Relaxed structures: BeO

In BeO, one Be atom in 18 was replaced by Ag or In. All runs used one cell of 36 atoms, in which the atoms and the lattice relaxed.

BeO (P63mc), relaxed in TM (VASP):
{"group": "P6_3mc", "cell": {"a": 2.695, "c": 4.382}, "sites": [["Be", "2b", "1/3", "2/3", 0.0004], ["O", "2b", "1/3", "2/3", 0.3776]]}

Ag substituting for Be in BeO (P63mc), 1 in 18, spin-polarized, relaxed in r2SCAN (VASP):
{"group": "R3m", "cell": {"a": 8.218, "c": 13.467}, "sites": [["Ag", "3a", 0, 0, 0.5634], ["Be", "3a", 0, 0, 0.2204], ["Be", "3a", 0, 0, 0.8877], ["Be", "9b", 0.219, 0.438, 0.0507], ["Be", "9b", 0.2204, 0.4408, 0.3965], ["Be", "9b", 0.2214, 0.4429, 0.7205], ["Be", "18c", 0.0053, 0.3367, 0.8884], ["O", "3a", 0, 0, 0.0144], ["O", "3a", 0, 0, 0.3477], ["O", "3a", 0, 0, 0.7163], ["O", "9b", 0.2003, 0.4007, 0.1694], ["O", "9b", 0.218, 0.4361, 0.5195], ["O", "9b", 0.2218, 0.4436, 0.8473], ["O", "18c", 0.0039, 0.3364, 0.346]]}

Ag substituting for Be in BeO (P63mc), 1 in 18, spin-polarized, relaxed in PBEsol (VASP):
{"group": "R3m", "cell": {"a": 8.215, "c": 13.46}, "sites": [["Ag", "3a", 0, 0, 0.5636], ["Be", "3a", 0, 0, 0.2203], ["Be", "3a", 0, 0, 0.8877], ["Be", "9b", 0.2193, 0.4385, 0.0505], ["Be", "9b", 0.2201, 0.4401, 0.3961], ["Be", "9b", 0.2215, 0.4431, 0.7207], ["Be", "18c", 0.0047, 0.3362, 0.8887], ["O", "3a", 0, 0, 0.0143], ["O", "3a", 0, 0, 0.3474], ["O", "3a", 0, 0, 0.7159], ["O", "9b", 0.2006, 0.4011, 0.1695], ["O", "9b", 0.2183, 0.4366, 0.5194], ["O", "9b", 0.2218, 0.4437, 0.8472], ["O", "18c", 0.0038, 0.3363, 0.346]]}

Ag substituting for Be in BeO (P63mc), 1 in 18, spin-polarized, relaxed in TM (VASP):
{"group": "R3m", "cell": {"a": 8.214, "c": 13.483}, "sites": [["Ag", "3a", 0, 0, 0.5644], ["Be", "3a", 0, 0, 0.2203], ["Be", "3a", 0, 0, 0.8877], ["Be", "9b", 0.2192, 0.4385, 0.0504], ["Be", "9b", 0.2201, 0.4401, 0.3965], ["Be", "9b", 0.2215, 0.4429, 0.7207], ["Be", "18c", 0.0047, 0.3364, 0.8887], ["O", "3a", 0, 0, 0.0143], ["O", "3a", 0, 0, 0.3475], ["O", "3a", 0, 0, 0.7174], ["O", "9b", 0.2, 0.4, 0.1689], ["O", "9b", 0.2179, 0.4358, 0.5195], ["O", "9b", 0.2217, 0.4435, 0.8472], ["O", "18c", 0.0041, 0.3365, 0.3458]]}

Ag substituting for Be in BeO (P63mc), 1 in 18, spin-polarized, relaxed in HSE06 (VASP):
{"group": "R3m", "cell": {"a": 8.196, "c": 13.423}, "sites": [["Ag", "3a", 0, 0, 0.5633], ["Be", "3a", 0, 0, 0.2204], ["Be", "3a", 0, 0, 0.8876], ["Be", "9b", 0.219, 0.438, 0.0505], ["Be", "9b", 0.2204, 0.4408, 0.3966], ["Be", "9b", 0.2215, 0.443, 0.7205], ["Be", "18c", 0.0054, 0.3366, 0.8885], ["O", "3a", 0, 0, 0.0143], ["O", "3a", 0, 0, 0.3476], ["O", "3a", 0, 0, 0.7164], ["O", "9b", 0.2005, 0.401, 0.1695], ["O", "9b", 0.2181, 0.4361, 0.5195], ["O", "9b", 0.2218, 0.4437, 0.8472], ["O", "18c", 0.0039, 0.3363, 0.346]]}

In substituting for Be in BeO (P63mc), 1 in 18, spin-polarized, relaxed in r2SCAN (VASP):
{"group": "R3m", "cell": {"a": 8.268, "c": 13.495}, "sites": [["Be", "3a", 0, 0, 0.2205], ["Be", "3a", 0, 0, 0.8873], ["Be", "9b", 0.2176, 0.4351, 0.0499], ["Be", "9b", 0.2196, 0.4392, 0.3975], ["Be", "9b", 0.2215, 0.443, 0.7205], ["Be", "18c", 0.0075, 0.3379, 0.888], ["In", "3a", 0, 0, 0.5609], ["O", "3a", 0, 0, 0.0146], ["O", "3a", 0, 0, 0.3487], ["O", "3a", 0, 0, 0.7189], ["O", "9b", 0.1994, 0.3988, 0.1685], ["O", "9b", 0.2177, 0.4355, 0.5199], ["O", "9b", 0.2216, 0.4431, 0.8479], ["O", "18c", 0.0038, 0.3363, 0.346]]}

In substituting for Be in BeO (P63mc), 1 in 18, spin-polarized, relaxed in PBEsol (VASP):
{"group": "R3m", "cell": {"a": 8.266, "c": 13.488}, "sites": [["Be", "3a", 0, 0, 0.2204], ["Be", "3a", 0, 0, 0.8871], ["Be", "9b", 0.218, 0.4361, 0.0495], ["Be", "9b", 0.2192, 0.4384, 0.3972], ["Be", "9b", 0.2216, 0.4432, 0.721], ["Be", "18c", 0.0068, 0.3373, 0.8883], ["In", "3a", 0, 0, 0.5615], ["O", "3a", 0, 0, 0.0146], ["O", "3a", 0, 0, 0.3484], ["O", "3a", 0, 0, 0.7186], ["O", "9b", 0.1996, 0.3993, 0.1684], ["O", "9b", 0.2179, 0.4357, 0.5198], ["O", "9b", 0.2216, 0.4432, 0.8479], ["O", "18c", 0.004, 0.3365, 0.3461]]}

In substituting for Be in BeO (P63mc), 1 in 18, spin-polarized, relaxed in TM (VASP):
{"group": "R3m", "cell": {"a": 8.265, "c": 13.5}, "sites": [["Be", "3a", 0, 0, 0.2204], ["Be", "3a", 0, 0, 0.8874], ["Be", "9b", 0.218, 0.4359, 0.0496], ["Be", "9b", 0.2192, 0.4384, 0.3973], ["Be", "9b", 0.2215, 0.4431, 0.721], ["Be", "18c", 0.0068, 0.3374, 0.8883], ["In", "3a", 0, 0, 0.5614], ["O", "3a", 0, 0, 0.0146], ["O", "3a", 0, 0, 0.3485], ["O", "3a", 0, 0, 0.7191], ["O", "9b", 0.1992, 0.3983, 0.1681], ["O", "9b", 0.2177, 0.4354, 0.5199], ["O", "9b", 0.2215, 0.443, 0.8479], ["O", "18c", 0.004, 0.3364, 0.3459]]}

In substituting for Be in BeO (P63mc), 1 in 18, spin-polarized, relaxed in HSE06 (VASP):
{"group": "R3m", "cell": {"a": 8.245, "c": 13.448}, "sites": [["Be", "3a", 0, 0, 0.2206], ["Be", "3a", 0, 0, 0.8871], ["Be", "9b", 0.2175, 0.4351, 0.0498], ["Be", "9b", 0.2196, 0.4392, 0.3975], ["Be", "9b", 0.2216, 0.4432, 0.7206], ["Be", "18c", 0.0075, 0.3378, 0.8881], ["In", "3a", 0, 0, 0.5608], ["O", "3a", 0, 0, 0.0146], ["O", "3a", 0, 0, 0.3487], ["O", "3a", 0, 0, 0.7191], ["O", "9b", 0.1994, 0.3989, 0.1686], ["O", "9b", 0.2177, 0.4355, 0.52], ["O", "9b", 0.2216, 0.4433, 0.8478], ["O", "18c", 0.0037, 0.3362, 0.346]]}
